Relaxed structures: ThAl2

Films of ThAl2 with (11-20) faces were cut to different thicknesses. Each has the bulk's composition, and bare surfaces. The in-plane lattice was held at the bulk's, and all atoms relaxed.

The (11-20) surface of ThAl2 (P6/mmm), 4.4 Å film, relaxed in r2SCAN:
6
Lattice="4.1904 0 0 0 7.6258 0 0 0 15.2023" pbc="T T F"
Al 2.095 1.351 6.426
Al 2.095 6.275 6.426
Th 0 3.813 6.827
Th 0 0 8.375
Al 2.095 2.462 8.777
Al 2.095 5.164 8.777

The (11-20) surface of ThAl2 (P6/mmm), 4.4 Å film, relaxed in PBEsol:
6
Lattice="4.0679 0 0 0 7.629 0 0 0 15.2023" pbc="T T F"
Al 2.034 1.366 6.394
Al 2.034 6.263 6.394
Th 0 3.815 6.83
Th 0 0 8.372
Al 2.034 2.448 8.809
Al 2.034 5.181 8.809

The (11-20) surface of ThAl2 (P6/mmm), 4.4 Å film, relaxed in r2SCAN+rVV10:
6
Lattice="4.169 0 0 0 7.6168 0 0 0 15.2023" pbc="T T F"
Al 2.085 1.35 6.422
Al 2.085 6.267 6.422
Th 0 3.808 6.82
Th 0 0 8.383
Al 2.085 2.458 8.78
Al 2.085 5.159 8.78

The (11-20) surface of ThAl2 (P6/mmm), 6.6 Å film, relaxed in r2SCAN:
9
Lattice="4.1904 0 0 0 7.6258 0 0 0 17.4046" pbc="T T F"
Al 2.095 1.33 6.414
Al 2.095 6.296 6.414
Th 0 3.813 6.632
Th 0 0 8.702
Al 2.095 2.531 8.702
Al 2.095 5.095 8.702
Th 0 3.813 10.772
Al 2.095 1.33 10.991
Al 2.095 6.296 10.991

The (11-20) surface of ThAl2 (P6/mmm), 6.6 Å film, relaxed in PBEsol:
9
Lattice="4.0679 0 0 0 7.629 0 0 0 17.4046" pbc="T T F"
Al 2.034 1.332 6.392
Al 2.034 6.297 6.392
Th 0 3.815 6.626
Th 0 0 8.702
Al 2.034 2.525 8.702
Al 2.034 5.104 8.702
Th 0 3.815 10.779
Al 2.034 1.332 11.012
Al 2.034 6.297 11.012

The (11-20) surface of ThAl2 (P6/mmm), 6.6 Å film, relaxed in r2SCAN+rVV10:
9
Lattice="4.169 0 0 0 7.6168 0 0 0 17.4046" pbc="T T F"
Al 2.085 1.328 6.41
Al 2.085 6.289 6.41
Th 0 3.808 6.63
Th 0 0 8.702
Al 2.085 2.526 8.702
Al 2.085 5.091 8.702
Th 0 3.808 10.774
Al 2.085 1.328 10.994
Al 2.085 6.289 10.994

The (11-20) surface of ThAl2 (P6/mmm), 8.8 Å film, relaxed in r2SCAN:
12
Lattice="4.1904 0 0 0 7.6258 0 0 0 19.6068" pbc="T T F"
Al 2.095 1.336 6.399
Al 2.095 6.289 6.399
Th 0 3.813 6.588
Th 0 0 8.656
Al 2.095 2.536 8.691
Al 2.095 5.09 8.691
Al 2.095 1.277 10.916
Al 2.095 6.349 10.916
Th 0 3.813 10.951
Th 0 0 13.019
Al 2.095 2.477 13.207
Al 2.095 5.149 13.207

The (11-20) surface of ThAl2 (P6/mmm), 8.8 Å film, relaxed in PBEsol:
12
Lattice="4.0679 0 0 0 7.629 0 0 0 19.6068" pbc="T T F"
Al 2.034 1.336 6.378
Al 2.034 6.293 6.378
Th 0 3.815 6.585
Th 0 0 8.657
Al 2.034 2.533 8.692
Al 2.034 5.096 8.692
Al 2.034 1.281 10.914
Th 0 3.815 10.95
Al 2.034 6.348 10.914
Th 0 0 13.022
Al 2.034 2.478 13.229
Al 2.034 5.151 13.229

The (11-20) surface of ThAl2 (P6/mmm), 8.8 Å film, relaxed in r2SCAN+rVV10:
12
Lattice="4.169 0 0 0 7.6168 0 0 0 19.6068" pbc="T T F"
Al 2.085 1.333 6.395
Al 2.085 6.283 6.395
Th 0 3.808 6.588
Th 0 0 8.661
Al 2.085 2.532 8.692
Al 2.085 5.085 8.692
Al 2.085 1.277 10.915
Th 0 3.808 10.946
Al 2.085 6.34 10.915
Th 0 0 13.019
Al 2.085 2.475 13.212
Al 2.085 5.142 13.212

The (11-20) surface of ThAl2 (P6/mmm), 11.0 Å film, relaxed in r2SCAN:
15
Lattice="4.1904 0 0 0 7.6258 0 0 0 21.8091" pbc="T T F"
Al 2.095 1.34 6.38
Al 2.095 6.286 6.38
Th 0 3.813 6.598
Th 0 0 8.631
Al 2.095 2.529 8.68
Al 2.095 5.097 8.68
Al 2.095 1.268 10.905
Th 0 3.813 10.905
Al 2.095 6.358 10.905
Al 2.095 2.529 13.129
Al 2.095 5.097 13.129
Th 0 0 13.178
Th 0 3.813 15.211
Al 2.095 1.34 15.429
Al 2.095 6.286 15.429

The (11-20) surface of ThAl2 (P6/mmm), 11.0 Å film, relaxed in PBEsol:
15
Lattice="4.0679 0 0 0 7.629 0 0 0 21.8091" pbc="T T F"
Al 2.034 1.336 6.37
Al 2.034 6.293 6.37
Th 0 3.815 6.601
Th 0 0 8.642
Al 2.034 2.53 8.685
Al 2.034 5.099 8.685
Al 2.034 1.267 10.905
Th 0 3.815 10.905
Al 2.034 6.362 10.905
Al 2.034 2.53 13.124
Al 2.034 5.099 13.124
Th 0 0 13.167
Th 0 3.815 15.208
Al 2.034 1.336 15.439
Al 2.034 6.293 15.439

The (11-20) surface of ThAl2 (P6/mmm), 11.0 Å film, relaxed in r2SCAN+rVV10:
15
Lattice="4.169 0 0 0 7.6168 0 0 0 21.8091" pbc="T T F"
Al 2.085 1.336 6.379
Al 2.085 6.281 6.379
Th 0 3.808 6.601
Th 0 0 8.639
Al 2.085 2.525 8.683
Al 2.085 5.091 8.683
Al 2.085 1.266 10.905
Th 0 3.808 10.905
Al 2.085 6.351 10.905
Al 2.085 2.525 13.126
Al 2.085 5.091 13.126
Th 0 0 13.17
Th 0 3.808 15.208
Al 2.085 1.336 15.43
Al 2.085 6.281 15.43
